Relaxed structures: KRhF6

In KRhF6, every F atom was replaced by Cl or Br. Each began in the structure of KRhF6, and the atoms and the lattice relaxed within its symmetry.

KRhF6 (R-3), spin-polarized, relaxed in BEEF-vdW (VASP):
{"group": "R-3", "cell": {"a": 7.666, "c": 7.502}, "sites": [["F", "18f", 0.0736, 0.8463, 0.6495], ["K", "3a", 0, 0, 0], ["Rh", "3b", 0, 0, 0.5]]}

KRhCl6 (R-3), unstable to distortion according to a learned potential, relaxed in PBEsol (GPAW):
{"group": "R-3", "cell": {"a": 8.789, "c": 8.229}, "sites": [["Cl", "18f", 0.0376, 0.8105, 0.6648], ["K", "3a", 0, 0, 0], ["Rh", "3b", 0, 0, 0.5]]}

KRhCl6 (R-3), unstable to distortion according to a learned potential, relaxed in BEEF-vdW (VASP):
{"group": "R-3", "cell": {"a": 9.318, "c": 8.537}, "sites": [["Cl", "18f", 0.044, 0.8229, 0.661], ["K", "3a", 0, 0, 0], ["Rh", "3b", 0, 0, 0.5]]}

KRhBr6 (R-3), unstable to distortion according to a learned potential, relaxed in PBEsol (GPAW):
{"group": "R-3", "cell": {"a": 9.244, "c": 8.666}, "sites": [["Br", "18f", 0.037, 0.808, 0.6698], ["K", "3a", 0, 0, 0], ["Rh", "3b", 0, 0, 0.5]]}

KRhBr6 (R-3), unstable to distortion according to a learned potential, relaxed in BEEF-vdW (VASP):
{"group": "R-3", "cell": {"a": 9.776, "c": 8.936}, "sites": [["Br", "18f", 0.0351, 0.8138, 0.6672], ["K", "3a", 0, 0, 0], ["Rh", "3b", 0, 0, 0.5]]}
